Computed properties of Hf2VN3 (P21/m)

This crystal was built from Hf2VN3 (P2/m; itself made from HfN by substitution) by rearranging the V and Hf atoms into a pattern of space group P21/m.

Method
The geometry is from PBEsol (VASP, 520 eV cutoff) under symmetry constraints. Single-point runs followed with the hybrid HSE06 (VASP) and TPSS (VASP). Values from the machine-learned potential PET-OMat-S follow a separate relaxation.

Computing times, on virtual CPUs of a shared Intel Xeon server
Method | k-points | One run
PBEsol (VASP) | 6×11×4 | 3.5 min on 8 CPUs
TPSS (VASP) | 6×11×4 | 4.6 min on 12 CPUs
HSE06 (VASP) | 3×6×3 | 83 min on 16 CPUs
PET-OMat-S | n/a | under 1 s on 1 CPU
One run is the wall time to compute the 12-atom cell from scratch, at fixed geometry with those k-points, plus any analysis of its bands, orbitals and charges, which differs between methods.

The density of states is a broadened average over interpolated bands, and can be 20% or more from the value at the Fermi level itself. The spins were started parallel, and another order may lie lower.

Structure
{"space_group": "P21/m (No. 11)", "abc_angstrom": [5.336, 3.109, 7.599], "angles": [90, 90.86, 90], "sites": [["N", "2e", 0.0794, 0.25, 0.829], ["N", "2e", 0.4197, 0.25, 0.1715], ["N", "2e", 0.7366, 0.25, 0.4938], ["V", "2e", 0.4136, 0.25, 0.669], ["Hf", "2e", 0.745, 0.25, 0.0055], ["Hf", "2e", 0.0966, 0.25, 0.3388]]}

Stability
At 0 K, PET-OMat-S finds it unstable, with imaginary vibration in a supercell of 48 atoms (down to 148i cm⁻¹).

Properties
Property | Method and value
Formation energy (eV/atom) | PBEsol gives −1.681, PET-OMat-S gives −1.531
Spin moment per atom (μB) | PBEsol gives 0.16, HSE06 gives 0.35, TPSS gives 0.22
Volume per atom (Å³) | PBEsol gives 10.50, PET-OMat-S gives 10.88
Bulk modulus (GPa) | PET-OMat-S gives 247
Density of states within 0.4 eV of E_F (states/eV per atom) | PBEsol gives 0.45, TPSS gives 0.37

It has no band gap in PBEsol, and the states at the Fermi level are mainly V d.